Relaxed structures: FeMn4

Hydrostatic pressure was applied to FeMn4. The atoms and the lattice relaxed at each pressure.

FeMn4 (I4/m), spin-polarized, relaxed in PBEsol:
{"group": "I4/m", "cell": {"a": 5.55, "c": 3.429}, "sites": [["Fe", "2a", 0, 0, 0], ["Mn", "8h", 0.1045, 0.2999, 0.5]]}

FeMn4 (I4/m), at 4 GPa, spin-polarized, relaxed in PBEsol:
{"group": "I4/m", "cell": {"a": 5.513, "c": 3.411}, "sites": [["Fe", "2a", 0, 0, 0], ["Mn", "8h", 0.1043, 0.2999, 0.5]]}

FeMn4 (I4/m), at 4 GPa, spin-polarized, relaxed in HISS:
{"group": "I4/m", "cell": {"a": 6.368, "c": 4.011}, "sites": [["Fe", "2a", 0, 0, 0], ["Mn", "8h", 0.1083, 0.3013, 0.5]]}

FeMn4 (I4/m), at 8 GPa, spin-polarized, relaxed in PBEsol:
{"group": "I4/m", "cell": {"a": 5.478, "c": 3.397}, "sites": [["Fe", "2a", 0, 0, 0], ["Mn", "8h", 0.1042, 0.2997, 0.5]]}

FeMn4 (I4/m), at 8 GPa, spin-polarized, relaxed in r2SCAN:
{"group": "I4/m", "cell": {"a": 5.748, "c": 3.636}, "sites": [["Fe", "2a", 0, 0, 0], ["Mn", "8h", 0.1106, 0.2997, 0.5]]}

FeMn4 (I4/m), at 8 GPa, spin-polarized, relaxed in HSE06:
{"group": "I4/m", "cell": {"a": 6.199, "c": 3.795}, "sites": [["Fe", "2a", 0, 0, 0], ["Mn", "8h", 0.109, 0.3007, 0.5]]}

FeMn4 (I4/m), at 8 GPa, spin-polarized, relaxed in HISS:
{"group": "I4/m", "cell": {"a": 6.238, "c": 3.969}, "sites": [["Fe", "2a", 0, 0, 0], ["Mn", "8h", 0.1085, 0.3013, 0.5]]}

FeMn4 (I4/m), at 12 GPa, spin-polarized, relaxed in PBEsol:
{"group": "I4/m", "cell": {"a": 5.443, "c": 3.387}, "sites": [["Fe", "2a", 0, 0, 0], ["Mn", "8h", 0.104, 0.2995, 0.5]]}

FeMn4 (I4/m), at 12 GPa, spin-polarized, relaxed in HSE06:
{"group": "I4/m", "cell": {"a": 6.069, "c": 3.791}, "sites": [["Fe", "2a", 0, 0, 0], ["Mn", "8h", 0.1094, 0.3008, 0.5]]}

FeMn4 (I4/m), at 12 GPa, spin-polarized, relaxed in HISS:
{"group": "I4/m", "cell": {"a": 6.134, "c": 3.931}, "sites": [["Fe", "2a", 0, 0, 0], ["Mn", "8h", 0.1087, 0.3012, 0.5]]}
